Relaxed structures: Al5As2Sb3

Biaxial strain was applied to Al5As2Sb3 in the (001) plane. Positive strain is tensile. Indices refer to the conventional cell of the ordered crystal (I-4m2). The atoms and the rest of the lattice relaxed, so that the only stress is the imposed one.

Al5As2Sb3 (I-4m2), +0.5% biaxial strain in the (001) plane, relaxed in PBEsol (VASP):
{"group": "I-4m2", "cell": {"a": 4.25, "c": 29.656}, "sites": [["Al", "2a", 0, 0, 0], ["Al", "4e", 0, 0, 0.197], ["Al", "4e", 0, 0, 0.3937], ["As", "4f", 0, 0.5, 0.1516], ["Sb", "2d", 0, 0.5, 0.75], ["Sb", "4f", 0, 0.5, 0.5531]]}

Al5As2Sb3 (I-4m2), +1% biaxial strain in the (001) plane, relaxed in PBEsol (VASP):
{"group": "I-4m2", "cell": {"a": 4.271, "c": 29.501}, "sites": [["Al", "2a", 0, 0, 0], ["Al", "4e", 0, 0, 0.197], ["Al", "4e", 0, 0, 0.3937], ["As", "4f", 0, 0.5, 0.1516], ["Sb", "2d", 0, 0.5, 0.75], ["Sb", "4f", 0, 0.5, 0.5532]]}

Al5As2Sb3 (I-4m2), +1.5% biaxial strain in the (001) plane, relaxed in PBEsol (VASP):
{"group": "I-4m2", "cell": {"a": 4.292, "c": 29.344}, "sites": [["Al", "2a", 0, 0, 0], ["Al", "4e", 0, 0, 0.197], ["Al", "4e", 0, 0, 0.3937], ["As", "4f", 0, 0.5, 0.1516], ["Sb", "2d", 0, 0.5, 0.75], ["Sb", "4f", 0, 0.5, 0.5532]]}

Al5As2Sb3 (I-4m2), +1.5% biaxial strain in the (001) plane, other dimensions held, relaxed in PBEsol (VASP):
{"group": "I-4m2", "cell": {"a": 4.292, "c": 29.81}, "sites": [["Al", "2a", 0, 0, 0], ["Al", "4e", 0, 0, 0.197], ["Al", "4e", 0, 0, 0.3938], ["As", "4f", 0, 0.5, 0.1516], ["Sb", "2d", 0, 0.5, 0.75], ["Sb", "4f", 0, 0.5, 0.5531]]}
